Na2YSbSe4 (P2/m)

This crystal was derived from Na2LaSbTe4 (P2/m) by replacing La by Y, then replacing Te by Se.

How was it computed?
r2SCAN: meta-GGA DFT (our DFT code), gave the structure
HSE06: hybrid DFT (our DFT code), at the r2SCAN geometry
PBEsol: plane-wave DFT (our DFT code), relaxed for itself

Computing times, on virtual CPUs of a shared AMD EPYC server
Method | k-points | One run
r2SCAN (our DFT code) | 4×6×4 | 45 s on 1 CPU
PBEsol (our DFT code) | 4×6×4 | 30 s on 1 CPU
TASK (VASP) | 4×6×4 | not given
MS2 (GPAW) | 4×6×4 | not given
DD-r2SCANH (VASP) | 2×4×2 | not given
HSE06 (our DFT code) | 2×4×2 | 42 s on 1 CPU
One run is the wall time to compute the 8-atom cell from scratch, at fixed geometry with those k-points, plus any analysis of its bands, orbitals and charges, which differs between methods. One run of DD-r2SCANH (VASP) leaves out the run for its permittivity.

Spin-orbit coupling is left out of the properties listed below, though the crystal holds Sb.

Where are the atoms?
data_Na2YSbSe4
_symmetry_space_group_name_H-M 'P2/m'
_symmetry_Int_Tables_number 10
_cell_length_a 7.194
_cell_length_b 4.128
_cell_length_c 7.335
_cell_angle_alpha 90
_cell_angle_beta 108.92
_cell_angle_gamma 90
loop_
_atom_site_label
_atom_site_fract_x
_atom_site_fract_y
_atom_site_fract_z
Na1 0 0 0
Na2 0.5 0.5 0
Sb1 0.5 0 0.5
Se1 0.2432 0 0.7306
Se2 0.2541 0.5 0.2673
Y1 0 0.5 0.5

Na has 6 Se at 3.02 to 3.04 Å; Y has 6 Se at 2.87 to 2.88 Å; Sb has 6 Se at 2.88 to 2.89 Å.

What is known of its stability?
At 0 K, r2SCAN finds no imaginary vibration at the zone centre.

What does the calculation predict?
Property | r2SCAN | HSE06 | PBEsol
Band gap (eV) | 1.46 | 1.71 | 1.12
Formation energy (eV/atom) | −1.363 | n/a | −1.173
Volume per atom (Å³) | 25.75 | n/a | 25.17
Mean static permittivity | n/a | n/a | 29.0
Bulk modulus (GPa) | n/a | n/a | 40
Harmonic-mean hole mass (m_e) | 0.41 | n/a | 0.38

In r2SCAN the gap is indirect; the valence edge is mainly Se p.